Relaxed structures: Ca2TiO4

One point defect at a time was put into Ca2TiO4: O vacancy; Ca vacancy; Xe interstitial. The perfect cell has 28 atoms. Its lattice was held, and the atoms relaxed.

Ca2TiO4 (Fddd), relaxed in r2SCAN:
{"group": "Fddd", "origin": 2, "cell": {"a": 6.375, "b": 10.243, "c": 12.3}, "sites": [["Ca", "16f", 0.125, 0.3136, 0.125], ["O", "32h", 0.036, 0.2596, 0.9499], ["Ti", "8b", 0.125, 0.125, 0.625]]}

A neutral O vacancy in Ca2TiO4 (Fddd), 28-atom cell, relaxed in r2SCAN:
27
Lattice="-6.3746 0 0 0 -5.1217 -6.1499 0 -5.1217 6.1499" pbc="T T T"
O -5.897 -6.512 -3.985
O -0.531 -3.719 -3.957
Ca -1.621 -5.713 -3.073
Ca -4.787 -4.507 -3.116
O -2.621 -3.75 -2.189
O -3.791 -6.508 -2.142
O -2.098 -9.076 -0.861
O -1.074 -6.273 -0.903
O -5.348 -3.976 -0.936
O -4.103 -1.299 -0.867
Ti -3.257 -10.176 -0.024
Ca -0.026 -8.302 0.004
Ca -3.208 -7.05 0.005
Ti -0.026 -5.11 0.012
Ca -3.199 -3.351 -0.034
Ca -6.25 -1.952 -0.047
O -4.296 -9.015 0.859
O -5.368 -6.264 0.95
O -1.035 -3.875 0.904
O -2.586 -6.484 2.147
O -3.751 -3.745 2.158
Ti -1.573 -7.667 3.087
Ca -4.746 -5.754 3.102
Ca -1.57 -4.471 3.094
Ti -4.799 -2.553 3.055
O -0.525 -6.494 4.005
O -5.812 -3.743 3.978

A neutral O vacancy in Ca2TiO4 (Fddd), 28-atom cell, relaxed in PBEsol:
27
Lattice="-6.3435 0 0 0 -5.0923 -6.1145 0 -5.0923 6.1145" pbc="T T T"
O -5.873 -6.466 -3.966
O -0.531 -3.709 -3.941
Ca -1.613 -5.678 -3.053
Ca -4.765 -4.485 -3.096
O -2.61 -3.737 -2.173
O -3.771 -6.463 -2.127
O -2.082 -9.025 -0.852
O -1.073 -6.245 -0.898
O -5.319 -3.946 -0.932
O -4.084 -1.294 -0.861
Ti -3.244 -10.116 -0.024
Ca -0.023 -8.252 0.002
Ca -3.191 -7.009 0.005
Ti -0.026 -5.081 0.014
Ca -3.183 -3.333 -0.031
Ca -6.223 -1.942 -0.047
O -4.276 -8.957 0.854
O -5.337 -6.236 0.946
O -1.032 -3.845 0.903
O -2.576 -6.441 2.133
O -3.726 -3.733 2.146
Ti -4.774 -2.536 3.033
Ti -1.564 -7.624 3.069
Ca -4.723 -5.713 3.084
Ca -1.564 -4.451 3.076
O -0.515 -6.452 3.981
O -5.791 -3.724 3.951

A neutral Ca vacancy in Ca2TiO4 (Fddd), 28-atom cell, spin-polarized, relaxed in r2SCAN:
27
Lattice="-6.3746 0 0 0 -5.1217 -6.1499 0 -5.1217 6.1499" pbc="T T T"
Ti -3.238 -5.169 -6.082
O -1.171 -3.654 -4.384
O -5.873 -6.593 -4.102
Ti -4.781 -7.645 -3.075
Ca -1.594 -5.619 -3.075
O -3.689 -6.593 -2.048
O -2.016 -3.654 -1.766
O -2.251 -9.151 -0.96
O -1.01 -6.386 -0.929
O -4.286 -1.186 -0.851
O -5.285 -3.909 -0.847
Ca -0.087 -1.982 -0.167
Ti -6.324 -5.169 -0.068
Ca -6.321 -8.336 -0.011
Ca -3.241 -3.214 0.011
Ca -3.101 -7.103 0.167
O -4.276 -9.031 0.847
O -5.276 -6.308 0.851
O -2.177 -1.264 0.929
O -0.937 -4.029 0.96
O -3.731 -3.692 2.195
O -2.751 -6.421 2.351
Ti -1.594 -7.622 3.075
Ca -4.781 -5.744 3.075
Ca -1.594 -4.449 3.075
O -0.436 -6.421 3.799
O -5.831 -3.692 3.955

A neutral Ca vacancy in Ca2TiO4 (Fddd), 28-atom cell, spin-polarized, relaxed in PBEsol:
27
Lattice="-6.3435 0 0 0 -5.0923 -6.1145 0 -5.0923 6.1145" pbc="T T T"
Ti -3.21 -5.108 -6.04
O -1.163 -3.663 -4.362
O -5.865 -6.563 -4.072
Ti -4.758 -7.583 -3.057
Ca -1.586 -5.624 -3.057
O -3.651 -6.563 -2.042
O -2.009 -3.663 -1.753
O -2.183 -9.101 -0.943
O -0.99 -6.364 -0.934
O -5.267 -3.852 -0.832
O -4.266 -1.152 -0.85
Ti -6.305 -5.108 -0.075
Ca -0.089 -1.964 -0.137
Ca -6.278 -8.283 -0.009
Ca -3.237 -3.19 0.009
Ca -3.083 -7.057 0.137
O -4.248 -8.944 0.832
O -5.249 -6.245 0.85
O -0.988 -4.009 0.943
O -2.182 -1.272 0.934
O -3.711 -3.68 2.181
O -2.743 -6.399 2.338
Ti -1.586 -7.598 3.057
Ca -4.758 -5.712 3.057
Ca -1.586 -4.431 3.057
O -0.429 -6.399 3.776
O -5.804 -3.68 3.933

A neutral Xe interstitial in Ca2TiO4 (Fddd), 28-atom cell, relaxed in r2SCAN:
29
Lattice="-6.3746 0 0 0 -5.1217 -6.1499 0 -5.1217 6.1499" pbc="T T T"
O -3.208 -6.18 -4.429
O -5.848 -6.299 -4.252
Ca -4.276 -4.498 -3.269
Ca -1.45 -6.481 -3.093
Ti -1.964 -2.536 -2.254
O -2.317 -4.367 -2.121
O -3.963 -7.006 -1.897
O -0.684 -6.758 -1.07
O -5.537 -3.838 -1.085
Ca -5.548 -8.462 -0.87
O -2.316 -2.099 -0.532
Ti -6.329 -5.305 -0.256
Ca -6.306 -1.665 -0.307
Ca -3.347 -4.064 -0.005
Ti -3.169 -0.206 0.01
Ca -2.758 -7.103 0.184
O -4.854 -5.942 0.576
O -3.896 -8.901 0.76
O -1.374 -5.026 0.825
Xe -0.535 -8.726 1.675
O -3.534 -3.803 2.185
Ti -4.596 -2.381 2.644
O -3.111 -6.943 2.755
Ca -4.938 -5.624 2.824
Ca -1.658 -4.731 3.057
O -6.048 -3.538 3.1
O -0.48 -6.613 3.651
O -4.617 -5.513 5.072
O -1.74 -4.546 5.349

A neutral Xe interstitial in Ca2TiO4 (Fddd), 28-atom cell, relaxed in PBEsol:
29
Lattice="-6.3435 0 0 0 -5.0923 -6.1145 0 -5.0923 6.1145" pbc="T T T"
O -3.19 -6.147 -4.396
O -5.817 -6.241 -4.227
Ca -4.255 -4.466 -3.256
Ca -1.431 -6.432 -3.077
Ti -1.949 -2.527 -2.245
O -2.304 -4.356 -2.112
O -3.943 -6.977 -1.873
O -0.692 -6.732 -1.061
O -5.513 -3.809 -1.085
Ca -5.526 -8.421 -0.864
O -2.301 -2.091 -0.523
Ti -6.306 -5.275 -0.258
Ca -6.271 -1.653 -0.308
Ca -3.337 -4.042 -0.011
Ti -3.147 -0.208 0.011
Ca -2.742 -7.065 0.187
O -4.829 -5.909 0.568
O -3.885 -8.848 0.758
O -1.378 -5 0.825
Xe -0.535 -8.671 1.67
O -3.521 -3.789 2.167
Ti -4.571 -2.364 2.632
O -3.1 -6.905 2.735
Ca -4.915 -5.585 2.799
Ca -1.656 -4.701 3.045
O -6.028 -3.512 3.078
O -0.473 -6.565 3.627
O -4.588 -5.482 5.033
O -1.709 -4.523 5.332
